Computed properties of TiSnVS6 (P-31c)

This crystal was built from HfSnPtS6 (P312; itself made from SnS2 by substitution) by rearranging the Sn and Hf atoms into a pattern of space group P-31c, then replacing Hf by Ti, then replacing Pt by V.

How was it computed?
r2SCAN+rVV10: meta-GGA DFT (VASP), gave the structure
rev-vdW-DF2: plane-wave DFT (VASP), relaxed for itself

Computing times, on virtual CPUs of a shared Intel Xeon server
Method | k-points | One run
r2SCAN+rVV10 (VASP) | 6×6×3 | not given
rev-vdW-DF2 (VASP) | 6×6×3 | not given
MS-PBEl (VASP) | 6×6×3 | not given
HSE06 (VASP) | 4×4×2 | not given
PBEsol+DMFT (w2dynamics) | 6×6×4 | 15 min on 8 CPUs
One run is the wall time to compute the 18-atom cell from scratch, at fixed geometry with those k-points, plus any analysis of its bands, orbitals and charges, which differs between methods. DMFT's k-points and times are for primitive cells, which can have fewer atoms, and one run covers its bands and all the iterations of its loop.

The formation energy's elemental references include the S8 molecule. The spins were started parallel, and another order may lie lower.

Where are the atoms?
The crystal is trigonal (P-31c). Its primitive cell in fractional coordinates:
a, b, c = 6.066, 6.066, 11.385 Å; α, β, γ = 90°, 90°, 120°
S 0.9785 0.3163 0.1231
S 0.9934 0.3461 0.6231
S 0.3527 0.3461 0.3769
S 0.3377 0.3163 0.8769
S 0.6805 0.659 0.1231
S 0.6507 0.6441 0.6231
S 0.9934 0.6441 0.3769
S 0.9785 0.659 0.8769
S 0.3377 0.0183 0.1231
S 0.3527 0.0033 0.6231
S 0.6507 0.0033 0.3769
S 0.6805 0.0183 0.8769
Sn 0.3323 0.6645 0
Sn 0.9989 0.9979 0.5
Ti 0.3323 0.6645 0.5
Ti 0.9989 0.9979 0
V 0.6656 0.3312 0
V 0.6656 0.3312 0.5

Ti has 6 S at 2.44 Å; V has 6 S at 2.40 Å; Sn has 6 S at 2.55 Å.

What does the calculation predict?
Property | Method and value
Formation energy (eV/atom) | r2SCAN+rVV10 gives −0.997
Spin moment per atom (μB) | r2SCAN+rVV10 gives 0.11, rev-vdW-DF2 gives 0.03
Volume per atom (Å³) | r2SCAN+rVV10 gives 20.16

It has no band gap in r2SCAN+rVV10. Dynamical mean-field theory (PBEsol+DMFT in w2dynamics; U = 3.7 eV and J = 0.57 eV on Ti d; U = 4.9 eV and J = 0.64 eV on V d; a static U of 3 eV on S p) describes the paramagnet at 600 K. Such results depend on U and J, and some true Mott insulators stay metals. The paramagnet is a Fermi liquid. It has a mass enhancement of 1.7 and unscreened d moments of up to 0.9 μB.